SrVOF4 (Fdd2)

The starting structure is that of BaVOF4 (Fdd2), with Ba replaced by Sr.

VASP relaxed the atoms and the lattice in PBE+U, with PBE PAW potentials (O, F, V_pv, Sr_sv), a 520 eV cutoff, Gaussian smearing of 0.05 eV, U = 3.25 eV on V d and 4×4×4 k-points along the computed cell's own vectors. r2SCAN was run once at that geometry, with no U, from the same starting spins. The spins are collinear and spin–orbit coupling is left out, so no moment has an orbital part. An atom's moment is the part within a sphere round it, so the atoms' moments needn't add up to the cell's. In a test, such moments on V to Ni lay typically 0.2 to 0.4 μB from measured ordered moments. In a test, a search of spin orders like the one below ended with antiparallel spins for three in four known antiferromagnets, and with parallel ones for seven in eight ferromagnets.

Computing times, on virtual CPUs of a shared Intel Xeon server
Method | k-points | Work | Runs | Total CPU time
PBE+U (VASP) | 4×4×4 | 1 cell of 28 atoms, relaxed | 4 | 5.4 h
r2SCAN (VASP) | 4×4×4 | 1 cell of 28 atoms, fixed geometry | 1 | 3.4 h
A total includes any relaxation, mostly from another method's geometry, and further runs for band edges, spin states, other properties or references, whose cells and meshes can differ.

The PBE+U formation energy is against the pure elements, each relaxed by the same method but with no U on V. It includes the fitted corrections of Wang et al. (2021) that the Materials Project uses: −0.687 eV for each O, −0.462 eV for each F and −1.700 eV for each V. In a test on known compounds, such values lay typically 0.05 eV per atom from measured enthalpies, and over 0.18 in one case of ten. It doesn't show whether the crystal is stable against other compounds.

Property | Method and value
Net spin moment of the 28-atom cell | PBE+U gives 4.00 μB, r2SCAN gives 4.00 μB
Formation energy | PBE+U gives −3.436 eV/atom
Volume | PBE+U gives 13.89 Å³ per atom

In PBE+U the state given has parallel spins, and a gap at the computed k-points. Its spins started with sizes of 3 μB on V. The crystal was first relaxed from a start with parallel spins, and two other patterns of signs were then tried at that geometry. The first state is the one given. The nearest other had antiparallel spins that cancel, and lay within 1 meV per atom of V of it, above or below. So small a difference leaves the true order open. The relaxation kept the symmetry of the atoms and their starting spins. Any distortions of under 0.02 Å were then averaged out.

The crystal is orthorhombic, Fdd2 (No. 43), with a = 7.913 Å, b = 27.136 Å, c = 7.244 Å. These and the sites are of the conventional cell, and the computed one has 28 atoms.

Element | Site | Position | Spin moment in PBE+U (μB) | Spin moment in r2SCAN (μB)
O | 16b | 0.0837, 0.0493, 0.4289 | −0.11 | −0.14
F | 16b | 0.0762, 0.2261, 0.4117 | 0.00 | 0.01
F | 16b | 0.2498, 0.1385, 0.3419 | 0.00 | 0.00
F | 16b | 0.1576, 0.1996, 0.0622 | 0.01 | 0.01
F | 16b | 0.1788, 0.1108, 0.7208 | 0.01 | 0.01
V | 16b | 0.0079, 0.1728, 0.2481 | 1.07 | 1.06
Sr | 16b | 0.0154, 0.1948, 0.7409 | 0.00 | 0.00